Relaxed structures: RuCo2NiSi8

In RuCo2NiSi8, one Co atom in 4 was replaced by Al, Cu or Au. All runs used one cell of 24 atoms, in which the atoms and the lattice relaxed.

Al substituting for Co in RuCo2NiSi8 (P4/mmm), 1 in 4, relaxed in PBEsol (VASP):
{"group": "Fmm2", "cell": {"a": 10.837, "b": 10.935, "c": 11.1}, "sites": [["Al", "4a", 0, 0, 0.5012], ["Co", "4a", 0, 0, 0.994], ["Co", "8d", 0.2244, 0, 0.2585], ["Ni", "8c", 0, 0.226, 0.7401], ["Ru", "8b", 0.25, 0.25, 0.0009], ["Si", "16e", 0.1153, 0.1236, 0.1241], ["Si", "16e", 0.1177, 0.1439, 0.3611], ["Si", "16e", 0.1296, 0.1149, 0.8731], ["Si", "16e", 0.1467, 0.1164, 0.6392]]}

Cu substituting for Co in RuCo2NiSi8 (P4/mmm), 1 in 4, relaxed in PBEsol (VASP):
{"group": "Fmmm", "cell": {"a": 10.718, "b": 10.894, "c": 10.994}, "sites": [["Co", "4a", 0, 0, 0], ["Co", "8d", 0.25, 0, 0.25], ["Cu", "4b", 0, 0, 0.5], ["Ni", "8c", 0, 0.25, 0.25], ["Ru", "8e", 0.25, 0.25, 0], ["Si", "32p", 0.1226, 0.1197, 0.1264], ["Si", "32p", 0.1264, 0.1242, 0.3674]]}

Au substituting for Co in RuCo2NiSi8 (P4/mmm), 1 in 4, relaxed in PBEsol (VASP):
{"group": "Fmmm", "cell": {"a": 10.832, "b": 10.876, "c": 11.2}, "sites": [["Au", "4b", 0, 0, 0.5], ["Co", "4a", 0, 0, 0], ["Co", "8d", 0.25, 0, 0.25], ["Ni", "8c", 0, 0.25, 0.25], ["Ru", "8e", 0.25, 0.25, 0], ["Si", "32p", 0.1223, 0.1198, 0.1256], ["Si", "32p", 0.1315, 0.1292, 0.3612]]}
